Relaxed structures: Ti6BSn2

In Ti6BSn2, one Sn atom in 6 was replaced by Al, Ga or Sb. All runs used one cell of 27 atoms, in which the atoms and the lattice relaxed.

Al substituting for Sn in Ti6BSn2 (P-62m), 1 in 6, relaxed in PBE (VASP):
{"group": "R3", "cell": {"a": 12.393, "c": 10.222}, "sites": [["Al", "3a", 0, 0, 0.3334], ["B", "9b", 0.0005, 0.6667, 0.1667], ["Sn", "3a", 0, 0, 0.0056], ["Sn", "3a", 0, 0, 0.6611], ["Sn", "9b", 0.0007, 0.3355, 0.3333], ["Ti", "9b", 0.0739, 0.8149, 0.6668], ["Ti", "9b", 0.0744, 0.8156, 0], ["Ti", "9b", 0.0745, 0.8178, 0.3332], ["Ti", "9b", 0.2085, 0.0872, 0.8333], ["Ti", "9b", 0.2089, 0.0866, 0.4956], ["Ti", "9b", 0.2091, 0.0869, 0.1711]]}

Ga substituting for Sn in Ti6BSn2 (P-62m), 1 in 6, relaxed in PBE (VASP):
{"group": "R3", "cell": {"a": 12.353, "c": 10.257}, "sites": [["B", "9b", 0.0013, 0.6671, 0.1667], ["Ga", "3a", 0, 0, 0.3337], ["Sn", "3a", 0, 0, 0.0019], ["Sn", "3a", 0, 0, 0.6643], ["Sn", "9b", 0.0004, 0.3351, 0.3334], ["Ti", "9b", 0.0736, 0.8145, 0.6674], ["Ti", "9b", 0.074, 0.592, 0.6664], ["Ti", "9b", 0.0742, 0.8186, 0.3329], ["Ti", "9b", 0.2066, 0.0854, 0.1708], ["Ti", "9b", 0.2071, 0.0854, 0.4959], ["Ti", "9b", 0.2102, 0.0882, 0.8333]]}

Sb substituting for Sn in Ti6BSn2 (P-62m), 1 in 6, relaxed in PBE (VASP):
{"group": "R3", "cell": {"a": 12.369, "c": 10.362}, "sites": [["B", "9b", 0.0003, 0.6667, 0.1667], ["Sb", "3a", 0, 0, 0.3334], ["Sn", "3a", 0, 0, 0.6704], ["Sn", "3a", 0, 0, 0.9962], ["Sn", "9b", 0.0004, 0.3335, 0], ["Ti", "9b", 0.0735, 0.5921, 0.6666], ["Ti", "9b", 0.0741, 0.8148, 0.6672], ["Ti", "9b", 0.0744, 0.5922, 0.9996], ["Ti", "9b", 0.2089, 0.0875, 0.1661], ["Ti", "9b", 0.209, 0.0875, 0.5006], ["Ti", "9b", 0.2106, 0.4538, 0.5]]}
